Relaxed structures: MoCr

The outermost plane of Cr on both faces of a (010) film of MoCr was replaced by Ti, V or Ta. The film has 10 atoms in its cell. They relaxed, at the in-plane lattice that an earlier step gave it.

A (010) film of MoCr, about 11 Å thick ({110} on the underlying cubic axes), relaxed in PBEsol (Quantum ESPRESSO):
10
Lattice="4.1716 0 0 0 3.0063 0 0 0 21.5446" pbc="T T F"
Mo 2.086 0 6.483
Cr 0 1.503 6.749
Cr 0 0 8.624
Mo 2.086 1.503 8.629
Mo 2.086 0 10.772
Cr 0 1.503 10.772
Cr 0 0 12.92
Mo 2.086 1.503 12.915
Cr 0 1.503 14.796
Mo 2.086 0 15.062

A (010) film of MoCr, about 11 Å thick ({110} on the underlying cubic axes), relaxed in SOGGA (VASP):
10
Lattice="4.1716 0 0 0 3.0063 0 0 0 21.5446" pbc="T T F"
Mo 2.086 0 6.493
Cr 0 1.503 6.759
Cr 0 0 8.632
Mo 2.086 1.503 8.634
Mo 2.086 0 10.772
Cr 0 1.503 10.772
Cr 0 0 12.913
Mo 2.086 1.503 12.911
Cr 0 1.503 14.785
Mo 2.086 0 15.052

A (010) film of MoCr, about 11 Å thick ({110} on the underlying cubic axes), relaxed in LDA (SIESTA):
10
Lattice="4.1716 0 0 0 3.0063 0 0 0 21.5446" pbc="T T F"
Mo 2.086 0 6.525
Cr 0 1.503 6.796
Cr 0 0 8.641
Mo 2.086 1.503 8.649
Mo 2.086 0 10.772
Cr 0 1.503 10.772
Cr 0 0 12.903
Mo 2.086 1.503 12.895
Cr 0 1.503 14.749
Mo 2.086 0 15.019

A (010) film of MoCr, about 11 Å thick ({110} on the underlying cubic axes), with Ti for the outermost Cr, relaxed in PBEsol (Quantum ESPRESSO):
10
Lattice="4.1716 0 0 0 3.0063 0 0 0 21.5976" pbc="T T F"
Mo 2.086 0 6.494
Ti 0 1.503 6.515
Cr 0 0 8.715
Mo 2.086 1.503 8.653
Mo 2.086 0 10.799
Cr 0 1.503 10.799
Cr 0 0 12.883
Mo 2.086 1.503 12.944
Mo 2.086 0 15.104
Ti 0 1.503 15.082

A (010) film of MoCr, about 11 Å thick ({110} on the underlying cubic axes), with Ti for the outermost Cr, relaxed in SOGGA (VASP):
10
Lattice="4.1716 0 0 0 3.0063 0 0 0 21.5976" pbc="T T F"
Mo 2.086 0 6.505
Ti 0 1.503 6.531
Cr 0 0 8.721
Mo 2.086 1.503 8.658
Mo 2.086 0 10.799
Cr 0 1.503 10.799
Cr 0 0 12.877
Mo 2.086 1.503 12.939
Mo 2.086 0 15.092
Ti 0 1.503 15.067

A (010) film of MoCr, about 11 Å thick ({110} on the underlying cubic axes), with Ti for the outermost Cr, relaxed in LDA (SIESTA):
10
Lattice="4.1716 0 0 0 3.0063 0 0 0 21.5976" pbc="T T F"
Mo 2.086 0 6.53
Ti 0 1.503 6.562
Cr 0 0 8.738
Mo 2.086 1.503 8.671
Mo 2.086 0 10.799
Cr 0 1.503 10.799
Cr 0 0 12.86
Mo 2.086 1.503 12.926
Ti 0 1.503 15.035
Mo 2.086 0 15.068

A (010) film of MoCr, about 11 Å thick ({110} on the underlying cubic axes), with V for the outermost Cr, relaxed in PBEsol (Quantum ESPRESSO):
10
Lattice="4.1716 0 0 0 3.0063 0 0 0 21.5976" pbc="T T F"
Mo 2.086 0 6.501
V 0 1.503 6.667
Cr 0 0 8.676
Mo 2.086 1.503 8.658
Mo 2.086 0 10.799
Cr 0 1.503 10.799
Cr 0 0 12.921
Mo 2.086 1.503 12.94
V 0 1.503 14.931
Mo 2.086 0 15.097

A (010) film of MoCr, about 11 Å thick ({110} on the underlying cubic axes), with V for the outermost Cr, relaxed in SOGGA (VASP):
10
Lattice="4.1716 0 0 0 3.0063 0 0 0 21.5976" pbc="T T F"
Mo 2.086 0 6.511
V 0 1.503 6.679
Cr 0 0 8.683
Mo 2.086 1.503 8.663
Mo 2.086 0 10.799
Cr 0 1.503 10.799
Cr 0 0 12.914
Mo 2.086 1.503 12.935
V 0 1.503 14.919
Mo 2.086 0 15.086

A (010) film of MoCr, about 11 Å thick ({110} on the underlying cubic axes), with V for the outermost Cr, relaxed in LDA (SIESTA):
10
Lattice="4.1716 0 0 0 3.0063 0 0 0 21.5976" pbc="T T F"
Mo 2.086 0 6.541
V 0 1.503 6.711
Cr 0 0 8.698
Mo 2.086 1.503 8.677
Mo 2.086 0 10.799
Cr 0 1.503 10.799
Cr 0 0 12.9
Mo 2.086 1.503 12.921
V 0 1.503 14.887
Mo 2.086 0 15.056

A (010) film of MoCr, about 11 Å thick ({110} on the underlying cubic axes), with Ta for the outermost Cr, relaxed in PBEsol (Quantum ESPRESSO):
10
Lattice="4.1716 0 0 0 3.0063 0 0 0 21.5976" pbc="T T F"
Ta 0 1.503 6.433
Mo 2.086 0 6.466
Cr 0 0 8.707
Mo 2.086 1.503 8.658
Mo 2.086 0 10.799
Cr 0 1.503 10.799
Cr 0 0 12.89
Mo 2.086 1.503 12.939
Mo 2.086 0 15.132
Ta 0 1.503 15.164

A (010) film of MoCr, about 11 Å thick ({110} on the underlying cubic axes), with Ta for the outermost Cr, relaxed in SOGGA (VASP):
10
Lattice="4.1716 0 0 0 3.0063 0 0 0 21.5976" pbc="T T F"
Ta 0 1.503 6.448
Mo 2.086 0 6.477
Cr 0 0 8.713
Mo 2.086 1.503 8.663
Mo 2.086 0 10.799
Cr 0 1.503 10.799
Cr 0 0 12.884
Mo 2.086 1.503 12.934
Mo 2.086 0 15.121
Ta 0 1.503 15.15

A (010) film of MoCr, about 11 Å thick ({110} on the underlying cubic axes), with Ta for the outermost Cr, relaxed in LDA (SIESTA):
10
Lattice="4.1716 0 0 0 3.0063 0 0 0 21.5976" pbc="T T F"
Mo 2.086 0 6.501
Ta 0 1.503 6.491
Cr 0 0 8.728
Mo 2.086 1.503 8.678
Mo 2.086 0 10.799
Cr 0 1.503 10.799
Cr 0 0 12.87
Mo 2.086 1.503 12.92
Mo 2.086 0 15.097
Ta 0 1.503 15.106
